Relaxed structures: In4AsSb3

One point defect at a time was put into In4AsSb3: As vacancy; Sb vacancy (site 3 of 3); Sb interstitial. The perfect cell has 32 atoms. Its lattice was held, and the atoms relaxed.

In4AsSb3 (Pm), relaxed in r2SCAN:
{"group": "Pm", "cell": {"a": 7.486, "b": 4.549, "c": 7.875, "beta": 90.05}, "sites": [["As", "1a", 0.8652, 0, 0.6694], ["In", "1a", 0.5089, 0, 0.6658], ["In", "1a", 0.9799, 0, 0.3486], ["In", "1b", 0.4826, 0.5, 0.1643], ["In", "1b", 0.9813, 0.5, 0.8212], ["Sb", "1a", 0.3589, 0, 0.3381], ["Sb", "1b", 0.363, 0.5, 0.8264], ["Sb", "1b", 0.8603, 0.5, 0.166]]}

In4AsSb3 (Pm), relaxed in PBEsol:
{"group": "Pm", "cell": {"a": 7.441, "b": 4.527, "c": 7.827, "beta": 90.06}, "sites": [["As", "1a", 0.8657, 0, 0.6701], ["In", "1a", 0.5091, 0, 0.6657], ["In", "1a", 0.9797, 0, 0.3488], ["In", "1b", 0.4821, 0.5, 0.164], ["In", "1b", 0.9813, 0.5, 0.8216], ["Sb", "1a", 0.3588, 0, 0.3379], ["Sb", "1b", 0.3629, 0.5, 0.8257], ["Sb", "1b", 0.8603, 0.5, 0.1662]]}

A neutral As vacancy in In4AsSb3 (Pm), 32-atom cell, relaxed in r2SCAN:
31
Lattice="-7.4829 0 -7.8714 7.4896 0 -7.8778 7.4863 -9.0974 -0.0032" pbc="T T T"
Sb 6.425 -6.876 -14.437
Sb 2.678 -4.545 -13.095
In -0.034 0 -12.963
In 3.746 -4.579 -10.464
As 6.439 -4.648 -10.494
As -1.048 -4.449 -10.491
In -3.72 0 -10.469
As -1.037 0 -10.481
In 4.713 0 -10.492
In -0.367 -6.82 -9.371
In 7.119 -2.277 -9.374
Sb 10.379 -6.984 -9.325
In 7.468 -6.898 -9.301
In -0.018 -2.2 -9.298
Sb 2.893 -2.113 -9.322
Sb 2.556 -6.852 -9.234
In 3.541 -6.872 -6.579
Sb 6.398 -6.8 -6.596
In 11.053 -6.842 -6.582
Sb -1.088 -2.297 -6.592
In 3.567 -2.255 -6.578
In -3.946 -2.226 -6.576
Sb 6.422 -2.221 -6.562
Sb 2.675 -4.552 -5.22
In 7.322 -4.531 -5.153
Sb 2.588 0 -5.167
In -0.164 -4.567 -5.15
In -0.276 0 -5.124
Sb -4.625 0 -4.988
In 3.742 -4.519 -2.59
Sb 2.552 -2.246 -1.36

A neutral As vacancy in In4AsSb3 (Pm), 32-atom cell, relaxed in PBEsol:
31
Lattice="-7.4371 0 -7.823 7.4458 0 -7.8312 7.4415 -9.0544 -0.0041" pbc="T T T"
Sb 6.381 -6.848 -14.353
Sb 2.665 -4.525 -13.028
In -0.022 0 -12.884
In 3.719 -4.558 -10.4
As 6.401 -4.634 -10.435
As -1.04 -4.421 -10.431
In -3.705 0 -10.425
As -1.033 0 -10.42
In 4.819 0 -10.433
Sb 10.345 -6.99 -9.305
In -0.381 -6.791 -9.322
In 7.061 -2.263 -9.326
Sb 2.904 -2.064 -9.301
In 7.442 -6.875 -9.243
Sb 2.526 -6.824 -9.179
In 0.001 -2.18 -9.239
Sb 6.366 -6.794 -6.554
In 10.972 -6.826 -6.555
In 3.531 -2.228 -6.551
In 3.522 -6.852 -6.537
Sb -1.076 -2.26 -6.55
In -3.919 -2.202 -6.533
Sb 6.377 -2.207 -6.526
Sb 2.66 -4.529 -5.201
In -0.168 -4.533 -5.131
In 7.273 -4.521 -5.135
Sb 2.524 0 -5.138
In -0.344 0 -4.967
Sb -4.578 0 -4.908
In 3.714 -4.497 -2.573
Sb 2.522 -2.23 -1.352

A neutral Sb vacancy (site 3 of 3) in In4AsSb3 (Pm), 32-atom cell, relaxed in r2SCAN:
31
Lattice="-7.4829 0 -7.8714 7.4896 0 -7.8778 7.4863 -9.0974 -0.0032" pbc="T T T"
Sb 6.477 -6.737 -14.501
Sb 2.719 -4.602 -13.046
In -0.794 0 -13.024
In 3.763 0 -11.423
As -1.025 -4.56 -10.456
As 6.462 -4.537 -10.459
In 3.764 -4.617 -10.388
In -3.707 0 -10.361
As -1.01 0 -10.414
Sb 10.273 -6.994 -9.476
Sb 2.786 -2.103 -9.473
In -0.108 -6.875 -9.36
In 7.379 -2.222 -9.364
In 7.422 -6.784 -9.309
In -0.064 -2.313 -9.306
Sb 2.749 -6.877 -8.935
In 11.106 -6.834 -6.735
In 3.62 -2.263 -6.732
Sb 6.471 -6.861 -6.583
Sb 6.474 -2.361 -6.626
Sb -1.015 -2.236 -6.58
In 3.631 -7.064 -6.121
In -3.855 -2.034 -6.117
Sb 2.715 -4.495 -5.172
In 0.016 0 -5.164
Sb 2.836 0 -5.191
In 7.355 -4.611 -5.095
In -0.131 -4.486 -5.092
As -1.068 0 -2.731
In 3.76 -4.481 -2.514
Sb 2.745 -2.22 -1.06

A neutral Sb vacancy (site 3 of 3) in In4AsSb3 (Pm), 32-atom cell, relaxed in PBEsol:
31
Lattice="-7.4371 0 -7.823 7.4458 0 -7.8312 7.4415 -9.0544 -0.0041" pbc="T T T"
Sb 6.447 -6.695 -14.42
Sb 2.704 -4.579 -12.969
In -0.82 0 -12.951
In 3.743 0 -11.391
As -1.02 -4.538 -10.386
As 6.422 -4.516 -10.391
In 3.736 -4.593 -10.319
In -3.681 0 -10.288
As -0.999 0 -10.344
Sb 10.22 -6.984 -9.436
Sb 2.779 -2.07 -9.432
In -0.102 -6.843 -9.31
In 7.386 -6.754 -9.255
In -0.055 -2.3 -9.251
In 7.339 -2.211 -9.314
Sb 2.735 -6.844 -8.864
In 11.046 -6.798 -6.706
In 3.605 -2.256 -6.702
Sb 6.443 -2.359 -6.593
Sb 6.426 -6.835 -6.548
Sb -1.015 -2.22 -6.544
In 3.599 -7.05 -6.063
In -3.842 -2.004 -6.058
Sb 2.837 0 -5.159
In 7.308 -4.597 -5.063
In -0.133 -4.457 -5.059
Sb 2.7 -4.475 -5.142
In 0.028 0 -5.133
As -1.069 0 -2.716
In 3.731 -4.461 -2.492
Sb 2.731 -2.21 -1.037

A neutral Sb interstitial in In4AsSb3 (Pm), 32-atom cell, relaxed in r2SCAN:
33
Lattice="-7.4829 0 -7.8714 7.4896 0 -7.8778 7.4863 -9.0974 -0.0032" pbc="T T T"
Sb 6.508 -6.71 -14.408
Sb 2.809 -4.401 -13.116
In 7.444 -8.981 -12.999
In 3.851 -9.047 -10.521
As 6.5 -8.993 -10.529
In 11.39 -9.023 -10.519
In 3.835 -4.48 -10.503
As 6.505 -4.51 -10.471
In 7.326 -6.788 -9.34
In -0.014 -6.986 -9.215
Sb 10.153 -6.863 -9.208
Sb 2.802 -6.77 -9.234
In 7.425 -2.325 -9.226
Sb 2.835 -2.176 -9.223
In 0.043 -1.871 -9.085
Sb -1.533 -4.147 -8.926
In 3.703 -6.725 -6.574
Sb 6.516 -6.725 -6.644
In 11.17 -6.688 -6.599
In -3.742 -2.124 -6.599
In 3.69 -2.11 -6.557
Sb 6.509 -2.157 -6.524
Sb -0.933 -1.954 -6.364
Sb 2.644 -4.421 -5.377
Sb 2.773 -8.985 -5.215
Sb 10.233 -8.94 -5.214
In 7.474 -4.451 -5.242
In -0.175 -4.373 -5.129
In 7.416 -8.823 -4.957
As 6.129 -5.588 -3.283
In 3.551 -4.657 -2.769
As -0.943 -0.082 -2.484
Sb 2.805 -2.249 -1.394

A neutral Sb interstitial in In4AsSb3 (Pm), 32-atom cell, relaxed in PBEsol:
33
Lattice="-7.4371 0 -7.823 7.4458 0 -7.8312 7.4415 -9.0544 -0.0041" pbc="T T T"
Sb 6.466 -6.636 -14.317
Sb 2.794 -4.376 -13.039
In 7.406 -8.903 -12.911
In 3.835 -9.021 -10.485
As 6.468 -8.976 -10.452
In 11.337 -8.99 -10.47
In 3.831 -4.468 -10.446
As 6.483 -4.503 -10.379
In 7.279 -6.783 -9.252
Sb 2.805 -6.754 -9.196
Sb 10.093 -6.844 -9.173
In 7.422 -2.329 -9.159
Sb 2.816 -2.178 -9.194
In 0.003 -6.924 -9.145
In 0.029 -1.932 -9.044
Sb -1.618 -4.154 -8.788
Sb 6.49 -6.643 -6.558
In 11.095 -6.646 -6.578
In -3.701 -2.122 -6.571
In 3.692 -6.706 -6.546
In 3.672 -2.088 -6.545
Sb 6.478 -2.112 -6.484
Sb -0.91 -1.915 -6.326
Sb 2.597 -4.4 -5.425
Sb 2.764 -8.95 -5.197
Sb 10.163 -8.895 -5.206
In 7.422 -4.367 -5.146
In -0.197 -4.319 -5.076
In 7.364 -8.747 -4.896
As 6.057 -5.584 -3.253
In 3.498 -4.674 -2.839
As -0.919 -0.079 -2.43
Sb 2.843 -2.279 -1.414
